Relaxed structures: W2MoN3

The Mo and W atoms of W2MoN3 were arranged in different patterns on the sites that they share. All patterns used one cell of 12 atoms with 6 of these sites, and the atoms and the lattice relaxed.

W2MoN3 (Imm2), Imm2 order with 50% unlike pairs, relaxed in r2SCAN (VASP):
{"group": "Imm2", "cell": {"a": 2.86, "b": 17.281, "c": 4.961}, "sites": [["Mo", "4d", 0, 0.1666, 0.0001], ["N", "4d", 0, 0.0823, 0.3361], ["N", "4d", 0, 0.2481, 0.3329], ["N", "4d", 0, 0.4194, 0.3309], ["W", "2a", 0, 0, 0.9985], ["W", "2b", 0, 0.5, 0.0011], ["W", "4d", 0, 0.3327, 0.0001]]}

W2MoN3 (Imm2), Imm2 order with 50% unlike pairs, relaxed in PBEsol (Quantum ESPRESSO):
{"group": "Imm2", "cell": {"a": 2.843, "b": 17.153, "c": 4.93}, "sites": [["Mo", "4d", 0, 0.3334, 0.9997], ["N", "4d", 0, 0.0812, 0.6688], ["N", "4d", 0, 0.2514, 0.6671], ["N", "4d", 0, 0.4172, 0.6643], ["W", "2a", 0, 0, 0.9992], ["W", "2b", 0, 0.5, 0.0013], ["W", "4d", 0, 0.1674, 0.9998]]}

W2MoN3 (Imm2), Imm2 order with 42% unlike pairs, relaxed in r2SCAN (VASP):
{"group": "Imm2", "cell": {"a": 2.858, "b": 17.288, "c": 4.963}, "sites": [["Mo", "4d", 0, 0.0827, 0.006], ["N", "2a", 0, 0, 0.6615], ["N", "2b", 0, 0.5, 0.6706], ["N", "4d", 0, 0.1675, 0.6653], ["N", "4d", 0, 0.33, 0.6699], ["W", "4d", 0, 0.2497, 0.0011], ["W", "4d", 0, 0.4168, 0.9941]]}

W2MoN3 (Imm2), Imm2 order with 42% unlike pairs, relaxed in PBEsol (Quantum ESPRESSO):
{"group": "Imm2", "cell": {"a": 2.842, "b": 17.153, "c": 4.933}, "sites": [["Mo", "4d", 0, 0.4174, 0.0028], ["N", "2a", 0, 0, 0.6709], ["N", "2b", 0, 0.5, 0.6622], ["N", "4d", 0, 0.1687, 0.6698], ["N", "4d", 0, 0.3324, 0.6652], ["W", "4d", 0, 0.0833, 0.9973], ["W", "4d", 0, 0.2506, 0.0008]]}

W2MoN3 (Amm2), relaxed in r2SCAN (VASP):
{"group": "Amm2", "cell": {"a": 8.668, "b": 2.859, "c": 4.957}, "sites": [["Mo", "2a", 0, 0, 0.9992], ["N", "2b", 0.5, 0, 0.3327], ["N", "4c", 0.1761, 0, 0.3331], ["W", "4c", 0.3334, 0, 0.9997]]}

W2MoN3 (Amm2), relaxed in PBEsol (Quantum ESPRESSO):
{"group": "Amm2", "cell": {"a": 8.587, "b": 2.844, "c": 4.93}, "sites": [["Mo", "2a", 0, 0, 0.999], ["N", "2b", 0.5, 0, 0.3329], ["N", "4c", 0.1728, 0, 0.3331], ["W", "4c", 0.3327, 0, 0.9997]]}
